Monoclinic Y2InAlN4 from first principles

Y2InAlN4 was built from Y2ScAlN4 (P2/m; itself made from ScN by substitution) by replacing Sc by In.

We optimised the atoms and lattice with plane-wave PBEsol in VASP, keeping the symmetry. We then ran G0W0@PBE (VASP) on the result. For comparison we relaxed it with the machine-learned potential PET-OMAD-S.

Computing times, on virtual CPUs of a shared server
Method | k-points | One run
PBEsol (VASP) | 5×7×5 | 2.7 min on 1 CPU
r2SCAN (VASP) | 5×7×5 | 3 min on 2 CPUs
PBE0 (VASP) | 3×4×3 | 9.3 min on 4 CPUs
G0W0@PBE (VASP) | 2×3×2 | 9.9 min on 8 CPUs
PET-OMAD-S | n/a | under 1 s on 1 CPU
One run is the wall time to compute the 8-atom cell from scratch, at fixed geometry with those k-points, plus any analysis of its bands, orbitals and charges, which differs between methods.

A machine-learned potential finds that this structure, once disturbed, distorts and gains at least 13 meV per atom. The G0W0@PBE gap is rough, as its k-mesh is coarse.

Band gap (eV): PBEsol gives 1.43, G0W0@PBE gives 2.24
Formation energy (eV/atom): PBEsol gives −1.106, PET-OMAD-S gives −1.106
Volume per atom (Å³): PBEsol gives 12.39, PET-OMAD-S gives 12.34
Bulk modulus (GPa): PBEsol gives 184, PET-OMAD-S gives 180
Mean electronic permittivity: PBEsol gives 8.34
Shear modulus (GPa): PBEsol gives 90, PET-OMAD-S gives 85

In PBEsol the gap is indirect; the valence edge is mainly N p; the conduction edge is mainly Y d. The hybrid PBE0 in the program VASP disagrees on the band gap, giving 3.33 eV.

At 0 K, PBEsol finds no imaginary vibration at the zone centre, though r2SCAN in the program VASP finds it unstable, with imaginary vibration at the zone centre (down to 90i cm⁻¹).

The crystal is monoclinic, P2/m (No. 10), with a = 5.530 Å, b = 3.324 Å, c = 5.726 Å, β = 109.7°. Its sites are N 2m (0.234, 0, 0.763), 2n (0.233, 1/2, 0.234); Al 1a (0, 0, 0); In 1f (0, 1/2, 1/2); Y 1e (1/2, 1/2, 0), 1g (1/2, 0, 1/2). Y has 6 N at 2.30 to 2.43 Å; Al has 6 N at 2.17 to 2.25 Å; In has 6 N at 2.30 to 2.32 Å.